Relaxed structures: Ba2HfZrO6

In Ba2HfZrO6, one O atom in 18 (next to 2 Hf) was replaced by N or As. All runs used one cell of 30 atoms, in which the atoms and the lattice relaxed.

N substituting for O (next to 2 Hf) in Ba2HfZrO6 (P4/mmm), 1 in 18, spin-polarized, relaxed in PBEsol (VASP):
{"group": "P2/m", "cell": {"a": 5.918, "b": 8.34, "c": 9.355, "beta": 108.1}, "sites": [["Ba", "2k", 0, 0.2505, 0.5], ["Ba", "4o", 0.3341, 0.2516, 0.1673], ["Hf", "1h", 0.5, 0.5, 0.5], ["Hf", "2n", 0.161, 0.5, 0.8303], ["N", "1e", 0.5, 0.5, 0], ["O", "1a", 0, 0, 0], ["O", "1b", 0, 0.5, 0], ["O", "1d", 0.5, 0, 0], ["O", "2l", 0.5, 0.2512, 0.5], ["O", "2m", 0.1643, 0, 0.3343], ["O", "2m", 0.3355, 0, 0.6678], ["O", "2n", 0.1762, 0.5, 0.3305], ["O", "2n", 0.3195, 0.5, 0.6596], ["O", "4o", 0.1685, 0.2518, 0.8338], ["Zr", "1g", 0.5, 0, 0.5], ["Zr", "2m", 0.1673, 0, 0.8336]]}

As substituting for O (next to 2 Hf) in Ba2HfZrO6 (P4/mmm), 1 in 18, spin-polarized, relaxed in PBEsol (VASP):
{"group": "P2/m", "cell": {"a": 5.983, "b": 8.377, "c": 9.467, "beta": 105.62}, "sites": [["As", "1e", 0.5, 0.5, 0], ["Ba", "2k", 0, 0.2406, 0.5], ["Ba", "4o", 0.3343, 0.2341, 0.1752], ["Hf", "1h", 0.5, 0.5, 0.5], ["Hf", "2n", 0.1129, 0.5, 0.805], ["O", "1a", 0, 0, 0], ["O", "1b", 0, 0.5, 0], ["O", "1d", 0.5, 0, 0], ["O", "2l", 0.5, 0.2511, 0.5], ["O", "2m", 0.1676, 0, 0.3428], ["O", "2m", 0.346, 0, 0.6728], ["O", "2n", 0.2184, 0.5, 0.3186], ["O", "2n", 0.2691, 0.5, 0.6348], ["O", "4o", 0.1223, 0.2477, 0.8093], ["Zr", "1g", 0.5, 0, 0.5], ["Zr", "2m", 0.1623, 0, 0.8301]]}
